Tetragonal WIr2Ni from first principles

WIr2Ni was modelled from NbRu2Ni (P4/mmm) by replacing Nb by W, then replacing Ru by Ir.

How was it computed?
Structure relaxed by r2SCAN in our DFT code. Also run on that structure: RPA@r2SCAN (VASP). Relaxed separately: the hybrid HSE06 (our DFT code) and PBEsol (our DFT code).

Computing times, on virtual CPUs of a shared Intel Xeon server
Method | k-points | One run
r2SCAN (our DFT code) | 10×10×11 | 98 s on 1 CPU
r2SCAN (VASP) | 10×10×11 | not given
PBEsol (our DFT code) | 10×10×11 | 99 s on 1 CPU
r2SCAN+rVV10 (our DFT code) | 10×10×11 | 3 min on 2 CPUs
HSE06 (our DFT code) | 8×8×9 | 2.8 min on 4 CPUs
RPA@r2SCAN (VASP) | n/a | not given
PBEsol+DMFT (w2dynamics) | 16×16×16 | not given
One run is the wall time to compute the 4-atom cell from scratch, at fixed geometry with those k-points, plus any analysis of its bands, orbitals and charges, which differs between methods. The RPA's time for a cell covers about twenty starts of its program, on the primitive cell and several k-meshes, which count as one run. DMFT's k-points and times are for primitive cells, which can have fewer atoms, and one run covers its bands and all the iterations of its loop.

The properties listed below are for a state with no moment on Ni. The RPA's numerical error is about 5 meV per atom in a crystal with a clear gap and 15 in one without, or at times three times that, so it doesn't resolve smaller differences. Its formation energies count from magnetic elements whose own energies can be 0.1 to 0.2 eV per atom off. HSE06 tends to make a metal's bands too wide and its moments too large, so a GGA is often nearer to measurement. The density of states is a broadened average over interpolated bands, and can be 20% or more from the value at the Fermi level itself.

What does the calculation predict?
Property | r2SCAN | HSE06 | PBEsol | RPA@r2SCAN
Formation energy (eV/atom) | −0.130 | −0.109 | −0.144 | −0.124
Volume per atom (Å³) | 13.71 | 13.56 | 13.56 | n/a
Bulk modulus (GPa) | n/a | 344 | 338 | n/a
Density of states at E_F (states/eV per atom) | 0.93 | 0.63 | 1.00 | n/a
Shear modulus (GPa) | n/a | 143 | 150 | n/a
Debye temperature from elasticity (K) | n/a | 382 | 390 | n/a
Highest phonon at Γ (cm⁻¹) | 202 | 210 | 201 | n/a

It has no band gap in r2SCAN, and the states at the Fermi level are mainly Ir d, W d and Ni d. It has none in HSE06 either. Dynamical mean-field theory (PBEsol+DMFT in w2dynamics; U = 8.5 eV and J = 0.93 eV on Ni d) describes the paramagnet at 600 K. Such results depend on U and J. The paramagnet is a Fermi liquid. It has a mass enhancement of 1.1 and no large unscreened d moment.

What is known of its stability?
At 0 K, r2SCAN finds it unstable, with imaginary vibration at the zone centre (down to 49i cm⁻¹).

Where are the atoms?
The crystal is tetragonal (P4/mmm). Its primitive cell in fractional coordinates:
a, b, c = 3.853, 3.853, 3.693 Å; α, β, γ = 90°, 90°, 90°
Ni 0.5 0.5 0
W 0 0 0
Ir 0 0.5 0.5
Ir 0.5 0 0.5